Relaxed structures: HfZrVTe6

In HfZrVTe6, every Zr atom was replaced by Ti, Sn, Ta or Pt. Each began in the structure of HfZrVTe6, and the atoms and the lattice relaxed within its symmetry.

HfTaVTe6 (P3m1), spin-polarized, unstable to distortion according to a learned potential, relaxed in PBE+D3(BJ) (GPAW):
{"group": "P3m1", "cell": {"a": 3.713, "c": 19.369}, "sites": [["Hf", "1a", 0, 0, 0.33], ["Ta", "1a", 0, 0, 0.6716], ["Te", "1b", "1/3", "2/3", 0.0832], ["Te", "1b", "1/3", "2/3", 0.4264], ["Te", "1b", "1/3", "2/3", 0.7643], ["Te", "1c", "2/3", "1/3", 0.2333], ["Te", "1c", "2/3", "1/3", 0.5788], ["Te", "1c", "2/3", "1/3", 0.9138], ["V", "1a", 0, 0, 0.9985]]}

HfTiVTe6 (P3m1), held on the lattice of HfZrVTe6, spin-polarized, relaxed in PBE+D3(BJ) (GPAW):
{"group": "P3m1", "cell": {"a": 3.79, "c": 19.268}, "sites": [["Hf", "1a", 0, 0, 0.3316], ["Te", "1b", "1/3", "2/3", 0.0802], ["Te", "1b", "1/3", "2/3", 0.4274], ["Te", "1b", "1/3", "2/3", 0.7602], ["Te", "1c", "2/3", "1/3", 0.2358], ["Te", "1c", "2/3", "1/3", 0.5841], ["Te", "1c", "2/3", "1/3", 0.9123], ["Ti", "1a", 0, 0, 0.6721], ["V", "1a", 0, 0, 0.9963]]}
